Relaxed structures: S

The amount of Cd in S was varied, by putting it in place of one S atom (site 1 of 2) in cells of 27, 18 and 9 atoms. In each cell the atoms and the lattice relaxed.

S (P3221), relaxed in r2SCAN+D3(BJ) (our DFT code):
{"group": "P3_221", "cell": {"a": 7.558, "c": 4.366}, "sites": [["S", "3a", 0, 0.1124, "1/3"], ["S", "6c", 0.2331, 0.6863, 0.0927]]}

S (P3221), relaxed in rVV10 (our DFT code):
{"group": "P3_221", "cell": {"a": 7.516, "c": 4.428}, "sites": [["S", "3a", 0, 0.1152, "1/3"], ["S", "6c", 0.2301, 0.6856, 0.0952]]}

S (P3221), relaxed in LDA (VASP):
{"group": "P3_221", "cell": {"a": 7.141, "c": 4.327}, "sites": [["S", "3a", 0, 0.1204, "1/3"], ["S", "6c", 0.2308, 0.6939, 0.096]]}

S (P3221), relaxed in r2SCAN+D4 (our DFT code):
{"group": "P3_221", "cell": {"a": 7.604, "c": 4.368}, "sites": [["S", "3a", 0, 0.1117, "1/3"], ["S", "6c", 0.2335, 0.6858, 0.0918]]}

S (P3221), relaxed in HSE06+D3(BJ) (VASP):
{"group": "P3_221", "cell": {"a": 7.453, "c": 4.298}, "sites": [["S", "3a", 0, 0.1131, "1/3"], ["S", "6c", 0.2343, 0.689, 0.0984]]}

Cd substituting for S (site 1 of 2) in S (P3221), 3.7% Cd, relaxed in r2SCAN+D3(BJ) (our DFT code):
27
Lattice="-7.447 0.1384 -4.5701 3.4751 6.6992 -4.3643 3.6414 -6.7171 -4.2474" pbc="T T T"
S -0.795 -0.042 -12.057
Cd 1.063 -0.179 -10.43
S 3.262 1.351 -9.685
S -0.697 3.898 -9.117
S -0.271 -1.167 -8.565
S -1.152 -4.57 -8.351
S 2.47 2.415 -8.092
S -4.365 -1.218 -7.65
S -0.497 5.366 -7.616
S 2.955 -1.473 -7.477
S -0.718 0.529 -7.508
S 4.059 2.868 -6.862
S -3.344 3.033 -6.912
S -0.059 -3.789 -6.815
S -3.046 -2.063 -6.279
S 0.685 4.554 -6.121
S 4.304 -2.068 -6.025
S 0.598 0.608 -5.941
S -3.441 1.482 -5.534
S 4.032 1.478 -5.347
S -6.848 -0.4 -5.145
S -0.592 3.795 -4.69
S 3.047 -2.809 -4.546
S -0.154 -0.656 -4.493
S 2.852 2.387 -3.886
S -1.089 0.559 -3.134
S 0.394 1.077 -1.814

Cd substituting for S (site 1 of 2) in S (P3221), 3.7% Cd, relaxed in rVV10 (our DFT code):
27
Lattice="-7.3895 0.1315 -4.6413 3.4741 6.67 -4.4652 3.6052 -6.6451 -4.3082" pbc="T T T"
S -0.894 0.121 -12.265
Cd 0.983 -0.083 -10.608
S 3.255 1.363 -9.786
S -0.57 3.829 -9.375
S -0.356 -1.134 -8.732
S -1.158 -4.491 -8.422
S 2.491 2.499 -8.169
S -4.42 -1.237 -7.84
S -0.517 5.355 -7.834
S 2.86 -1.517 -7.672
S -0.73 0.6 -7.649
S -3.231 3.039 -6.952
S -0.029 -3.735 -6.86
S 4.116 2.839 -6.897
S -2.99 -2 -6.461
S 0.749 4.653 -6.311
S 4.277 -1.998 -6.179
S 0.662 0.609 -6.099
S -3.408 1.443 -5.57
S 3.965 1.445 -5.344
S -0.461 3.703 -4.871
S 3.045 -2.845 -4.681
S -0.14 -0.648 -4.628
S 2.847 2.496 -3.869
S -1.003 0.634 -3.225
S 0.525 0.959 -1.847
S 0.438 -0.658 -0.534

Cd substituting for S (site 1 of 2) in S (P3221), 3.7% Cd, relaxed in r2SCAN+D4 (our DFT code):
27
Lattice="-7.4991 0.1474 -4.5738 3.4941 6.7417 -4.3712 3.6702 -6.7578 -4.2441" pbc="T T T"
S -0.783 -0.038 -12.063
Cd 1.07 -0.177 -10.435
S 3.268 1.366 -9.699
S -0.706 3.939 -9.117
S -0.256 -1.167 -8.565
S -1.155 -4.594 -8.362
S 2.484 2.432 -8.103
S -4.387 -1.222 -7.645
S -0.507 5.405 -7.613
S 2.982 -1.473 -7.466
S -0.721 0.53 -7.516
S 4.075 2.883 -6.875
S -3.377 3.052 -6.926
S -0.068 -3.816 -6.822
S -3.068 -2.06 -6.27
S 0.672 4.586 -6.12
S 4.332 -2.08 -6.019
S 0.592 0.628 -5.949
S -3.468 1.502 -5.547
S 4.053 1.492 -5.36
S -6.888 -0.384 -5.155
S -0.609 3.835 -4.685
S 3.079 -2.82 -4.539
S -0.139 -0.649 -4.501
S 2.87 2.39 -3.895
S -1.094 0.548 -3.138
S 0.384 1.084 -1.818

Cd substituting for S (site 1 of 2) in S (P3221), 5.56% Cd, relaxed in r2SCAN+D3(BJ) (our DFT code):
18
Lattice="7.4656 0 0 -3.7328 6.5075 0.0441 0 0.0641 8.8071" pbc="T T T"
S 3.417 5.957 0.138
S -1.036 4.315 0.348
S 2.954 2.229 0.972
S -0.278 1.033 1.392
S -0.009 5.187 1.877
S 3.995 2.922 2.565
Cd 1.435 0.021 2.936
S 0.262 3.629 3.35
S 3.724 1.363 4.038
S 3.455 5.518 4.524
S -0.779 4.321 4.944
S 2.697 2.235 5.567
S -0.316 0.593 5.778
S 0.575 5.044 6.375
S 4.129 2.978 6.866
S 0.934 0.053 7.339
S 0.396 3.637 7.856
S 4.308 1.571 8.348

Cd substituting for S (site 1 of 2) in S (P3221), 5.56% Cd, relaxed in rVV10 (our DFT code):
18
Lattice="7.4586 0 0 -3.7293 6.4752 0.0784 0 0.1091 8.9821" pbc="T T T"
S 3.372 5.915 0.164
S -1.043 4.299 0.389
S 2.951 2.304 1.02
S -0.298 1.031 1.41
S 0.027 5.178 1.919
S 4.032 2.971 2.622
Cd 1.45 0.036 2.994
S 0.303 3.577 3.445
S 3.756 1.37 4.147
S 3.431 5.517 4.657
S -0.778 4.244 5.046
S 2.687 2.249 5.677
S 7.101 0.633 5.903
S 0.565 5.044 6.517
S 4.124 3.025 7.012
S 0.924 0.091 7.485
S 0.395 3.632 8.037
S 4.295 1.613 8.532

Cd substituting for S (site 1 of 2) in S (P3221), 5.56% Cd, relaxed in r2SCAN+D4 (our DFT code):
18
Lattice="7.5119 0 0 -3.7559 6.5501 0.0433 0 0.0636 8.8079" pbc="T T T"
S 3.451 6.006 0.14
S -1.044 4.339 0.345
S 2.975 2.245 0.97
S -0.265 1.044 1.39
S -0.029 5.225 1.874
S 4.014 2.925 2.569
Cd 1.436 0.021 2.936
S 0.258 3.668 3.346
S 3.727 1.368 4.041
S 3.491 5.548 4.525
S -0.781 4.348 4.946
S 2.712 2.253 5.571
S -0.305 0.586 5.776
S 0.576 5.074 6.374
S 4.155 2.987 6.865
S 0.944 0.053 7.34
S 0.399 3.669 7.858
S 4.332 1.582 8.349

Cd substituting for S (site 1 of 2) in S (P3221), 5.56% Cd, relaxed in HSE06+D3(BJ) (VASP):
18
Lattice="7.3064 0 0 -3.6532 6.4779 0.0579 0 0.0836 8.6497" pbc="T T T"
S 3.283 5.945 0.153
S -1.029 4.294 0.336
S 2.907 2.315 1.053
S -0.283 1.064 1.351
S 0.045 5.192 1.804
S 4.084 2.831 2.609
Cd 1.386 0.028 2.883
S 0.431 3.702 3.215
S 3.698 1.341 4.021
S 3.371 5.47 4.474
S -0.746 4.218 4.771
S 2.624 2.24 5.488
S 6.936 0.589 5.671
S 0.477 5.028 6.214
S 4.003 2.989 6.782
S 0.866 0.07 7.208
S 0.349 3.629 7.692
S 4.13 1.59 8.26

Cd substituting for S (site 1 of 2) in S (P3221), 11.1% Cd, relaxed in r2SCAN+D3(BJ) (our DFT code) (doubtful):
9
Lattice="-0.3033 -0.4018 4.3883 6.4944 0.2913 -0.463 -2.9801 7.2648 -0.3138" pbc="T T T"
S 2.616 2.001 -0.116
S 2.86 6.954 -0.122
S -0.687 4.487 0.269
S 3.225 3.123 1.525
S 0.068 1.151 1.614
S -0.038 5.66 1.899
Cd -2.418 6.52 2.83
S 3.916 1.766 2.907
S 0.483 4.122 3.289

Cd substituting for S (site 1 of 2) in S (P3221), 11.1% Cd, relaxed in rVV10 (our DFT code):
9
Lattice="-0.2412 -0.3657 4.4907 6.5424 0.2324 -0.3816 -3.067 7.1428 -0.3206" pbc="T T T"
S 2.571 1.979 -0.016
S 2.791 6.769 -0.017
S -0.68 4.349 0.274
S 3.264 3.113 1.633
S 0.048 1.143 1.698
S -0.036 5.585 1.914
Cd -2.445 6.366 2.915
S 3.961 1.737 3.041
S 0.559 4.041 3.355

Cd substituting for S (site 1 of 2) in S (P3221), 11.1% Cd, relaxed in LDA (VASP):
9
Lattice="-0.3072 -0.3917 4.3678 5.9082 0.1916 -0.5157 -2.8147 7.1841 -0.2888" pbc="T T T"
S 2.46 6.822 -0.177
S 2.127 1.964 -0.088
S -0.678 4.369 0.256
S 2.865 3.076 1.529
S -0.041 1.197 1.63
S 0.023 5.565 1.859
Cd -2.243 6.395 2.775
S 3.479 1.693 2.896
S 0.485 3.94 3.247

Cd substituting for S (site 1 of 2) in S (P3221), 11.1% Cd, relaxed in r2SCAN+D4 (our DFT code):
9
Lattice="-0.305 -0.4189 4.3903 6.5363 0.3088 -0.4624 -2.9836 7.3111 -0.3371" pbc="T T T"
S 2.902 7.013 -0.152
S 2.644 2.028 -0.129
S -0.683 4.516 0.259
S 3.256 3.138 1.518
S 0.076 1.145 1.611
S -0.037 5.686 1.895
Cd -2.418 6.569 2.809
S 3.943 1.773 2.896
S 0.486 4.148 3.283

Cd substituting for S (site 1 of 2) in S (P3221), 11.1% Cd, relaxed in HSE06+D3(BJ) (VASP):
9
Lattice="-0.283 -0.3522 4.3138 6.521 0.2734 -0.4216 -3.0006 7.0391 -0.2622" pbc="T T T"
S 2.677 1.915 -0.06
S 2.831 6.721 0.001
S -0.688 4.36 0.28
S 3.258 3.046 1.544
S 0.061 1.164 1.588
S -0.047 5.514 1.873
Cd -2.466 6.301 2.836
S 3.971 1.721 2.918
S 0.514 4.041 3.242
